Computed properties of ZrFePd4 (F-43m)

ZrFePd4 was derived from ZrFeNi4 (F-43m) by replacing Ni by Pd.

VASP relaxed the cell in r2SCAN, with PBE PAW potentials (Fe, Zr_sv, Pd), a 450 eV cutoff, Gaussian smearing of 0.1 eV. A copy was also relaxed with PBEsol (VASP) and the machine-learned potential PET-OMat-S.

Computing times, on virtual CPUs of a shared Intel Xeon server
Method | k-points | One run
r2SCAN (VASP) | 10×10×10 | not given
r2SCAN (GPAW) | 10×10×10 | 5.3 min on 6 CPUs
PBEsol (VASP) | 10×10×10 | not given
LAK (VASP) | 10×10×10 | not given
r2SCAN-L (VASP) | 10×10×10 | not given
PET-OMat-S | n/a | under 1 s on 1 CPU
PBEsol+DMFT (w2dynamics) | 10×10×10 | not given
One run is the wall time to compute the 6-atom cell from scratch, at fixed geometry with those k-points, plus any analysis of its bands, orbitals and charges, which differs between methods. DMFT's k-points and times are for primitive cells, which can have fewer atoms, and one run covers its bands and all the iterations of its loop.

A machine-learned potential finds that this structure, once disturbed, distorts and gains at least 158 meV per atom. The density of states is a broadened average over interpolated bands, and can be 20% or more from the value at the Fermi level itself. Bulk ZrFePd4 was computed with parallel spins. At its relaxed geometry under PBEsol, one antiparallel start ends about 70 meV per magnetic atom higher, and no other order was tried.

The crystal is cubic (F-43m). Its primitive cell in POSCAR format:
ZrFePd4
1.0
3.6606 -2.5884 -2.5884
0 0 -5.1768
3.6606 2.5884 -2.5884
Fe Pd Zr
1 4 1
Direct
0.75 0.75 0.75
0.3754 0.8738 0.3754
0.3754 0.3754 0.8738
0.3754 0.3754 0.3754
0.8738 0.3754 0.3754
0 0 0

Property | r2SCAN | PBEsol | PET-OMat-S
Formation energy (eV/atom) | −0.220 | −0.190 | −0.207
Spin moment per atom (μB) | 0.54 | 0.53 | n/a
Volume per atom (Å³) | 16.35 | 15.87 | 16.66
Bulk modulus (GPa) | n/a | n/a | 147
Density of states within 0.4 eV of E_F (states/eV per atom) | 0.93 | 1.03 | n/a

It has no band gap in r2SCAN, and the states at the Fermi level are mainly Fe d and Pd d. The force field EAM disagrees on the bulk modulus, giving 206 GPa. Dynamical mean-field theory (PBEsol+DMFT in w2dynamics; U = 6.6 eV and J = 0.82 eV on Fe d; U = 5.1 eV and J = 0.7 eV on Pd d) describes the paramagnet at 600 K. Such results depend on U and J. The paramagnet is a metal whose carriers scatter off the localised d electrons of Fe, so no mass enhancement is given. It has unscreened d moments of up to 2.9 μB.

At 0 K, PET-OMat-S finds it unstable, with imaginary vibration at the zone centre (down to 84i cm⁻¹).